Relaxed structures: Bi2Sb2S3Te3

In Bi2Sb2S3Te3, a fraction x of the S atoms was replaced by Se. Every composition used one cell of 20 atoms with 6 of these sites, and the atoms and the lattice relaxed.

Bi2Sb2S3Te3 (Cm), relaxed in PBE+D3(BJ) (VASP):
{"group": "Cm", "cell": {"a": 7.164, "b": 4.135, "c": 19.206, "beta": 97.16}, "sites": [["Bi", "2a", 0.1939, 0.5, 0.0828], ["Bi", "2a", 0.1989, 0, 0.6003], ["S", "2a", 0.0024, 0.5, 0.5084], ["S", "2a", 0.3905, 0.5, 0.6733], ["S", "2a", 0.4977, 0.5, 0.992], ["Sb", "2a", 0.3028, 0, 0.9034], ["Sb", "2a", 0.3069, 0.5, 0.4201], ["Te", "2a", 0.105, 0.5, 0.8117], ["Te", "2a", 0.1086, 0, 0.3276], ["Te", "2a", 0.3934, 0, 0.1804]]}
